Crystal record: Ga3Al2P4Bi (R3m)

Ga3Al2P4Bi was built from Ga3Al2P4Sb (R3m; itself made from GaP by substitution) by replacing Sb by Bi.

Structure relaxed by r2SCAN in our DFT code. Relaxed separately: PBEsol (our DFT code), the machine-learned potential MACE-MPA-0 and SOGGA (VASP).

Computing times, on virtual CPUs of a shared AMD EPYC server
Method | k-points | One run
r2SCAN (our DFT code) | 9×9×9 | 2.6 min on 1 CPU
r2SCAN (VASP) | 9×9×9 | not given
PBEsol (our DFT code) | 9×9×9 | 1.8 min on 1 CPU
SOGGA (VASP) | 9×9×9 | not given
r2SCAN+rVV10 (our DFT code) | 9×9×9 | 84 s on 1 CPU
HSE06 (our DFT code) | 9×9×9 | 87 s on 16 CPUs
MACE-MPA-0 | n/a | under 1 s on 1 CPU
One run is the wall time to compute the 10-atom cell from scratch, at fixed geometry with those k-points, plus any analysis of its bands, orbitals and charges, which differs between methods.

The formation energy's elemental references include orthorhombic P. SOGGA is a GGA for solids, which keeps the gradient expansion to second order. The density of states is a broadened average over interpolated bands, and can be 20% or more from the value at the Fermi level itself.

The crystal is trigonal (R3m). Its primitive cell in POSCAR format:
Ga3Al2P4Bi
1.0
1.988 3.4434 0
-1.988 3.4434 0
0 -2.2956 16.3438
Al P Ga Bi
2 4 3 1
Direct
0.0001 0.0001 0.0004
0.6032 0.6032 0.8097
0.0485 0.0485 0.1455
0.4453 0.4453 0.3359
0.2549 0.2549 0.7648
0.6517 0.6517 0.9552
0.3968 0.3968 0.1905
0.7933 0.7933 0.3798
0.2071 0.2071 0.6214
0.849 0.849 0.5469

Property | Method and value
Formation energy (eV/atom) | r2SCAN gives −0.425, PBEsol gives −0.307, MACE-MPA-0 gives −0.373, SOGGA gives −0.248
Volume per atom (Å³) | r2SCAN gives 22.38, PBEsol gives 22.17, MACE-MPA-0 gives 22.69, SOGGA gives 21.91
Bulk modulus (GPa) | PBEsol gives 70, MACE-MPA-0 gives 69
Density of states at E_F (states/eV per atom) | r2SCAN gives 0.09, PBEsol gives 0.13, SOGGA gives 0.13
Shear modulus (GPa) | PBEsol gives 31, MACE-MPA-0 gives 28
Debye temperature from elasticity (K) | PBEsol gives 310, MACE-MPA-0 gives 299

It has no band gap in r2SCAN. It has none in HSE06 either. The tight-binding model GFN1-xTB disagrees on the volume per atom, giving 24.54 Å³.

At 0 K, PBEsol finds no imaginary vibration at the zone centre.